Crystal record: Ba3SrZn2P2Sb2 (Pm)

This crystal was derived from Ba2ZnAsSb (P21/m) by replacing 25% of the Ba by Sr in an ordered pattern, then replacing As by P.

Our DFT code relaxed the cell in r2SCAN, with our DFT code's soft PAW datasets, plane waves to 500 eV, Gaussian smearing of 0.1 eV. A copy was also relaxed with the hybrid HSE06 (our DFT code) and PBEsol (our DFT code).

Computing times, on virtual CPUs of a shared AMD EPYC server
Method | k-points | One run
r2SCAN (our DFT code) | 4×7×3 | 2 min on 1 CPU
PBEsol (our DFT code) | 4×7×3 | 94 s on 1 CPU
MGGAC (VASP) | 4×7×3 | not given
r2SCAN+SOC (our DFT code) | 4×7×3 | 2.5 min on 2 CPUs
HSE12s (our DFT code) | 4×7×3 | 1.8 min on 4 CPUs
HSE06 (our DFT code) | 4×7×3 | 1.8 min on 4 CPUs
One run is the wall time to compute the 10-atom cell from scratch, at fixed geometry with those k-points, plus any analysis of its bands, orbitals and charges, which differs between methods.

Spin-orbit coupling is left out of the properties listed below, though the crystal holds Sb. The formation energy's elemental references include orthorhombic P.

The crystal is monoclinic (Pm). Its primitive cell in POSCAR format:
Ba3SrZn2P2Sb2
1.0
7.7841 0 0.0034
0 4.5532 0
-2.8511 0 9.3817
Zn P Sb Sr Ba
2 2 2 1 3
Direct
0.5177 0.75 0.7322
0.4778 0.25 0.2652
0.8211 0.75 0.8263
0.174 0.25 0.1836
0.6708 0.75 0.3036
0.3217 0.25 0.6868
0.2058 0.75 0.3938
0.814 0.25 0.6023
0.2293 0.75 0.9688
0.7678 0.25 0.0374

Zn has 1 P at 2.27 and 2 Sb at 2.69 to 2.70 Å.

Property | Method and value
Band gap (eV) | r2SCAN gives 0.73, HSE06 gives 1.05, PBEsol gives 0.37
Formation energy (eV/atom) | r2SCAN gives −1.081, HSE06 gives −1.025, PBEsol gives −0.892
Volume per atom (Å³) | r2SCAN gives 33.26, HSE06 gives 33.33, PBEsol gives 31.73
Bulk modulus (GPa) | HSE06 gives 31, PBEsol gives 32
Harmonic-mean electron mass (m_e) | HSE06 gives 0.541
Harmonic-mean hole mass (m_e) | r2SCAN gives 0.23, HSE06 gives 0.22, PBEsol gives 0.19

In r2SCAN the valence edge is mainly Sb p and P p. MGGAC in the program VASP disagrees on the harmonic-mean electron mass, giving 0.844 m_e.

At 0 K, r2SCAN finds no imaginary vibration at the zone centre.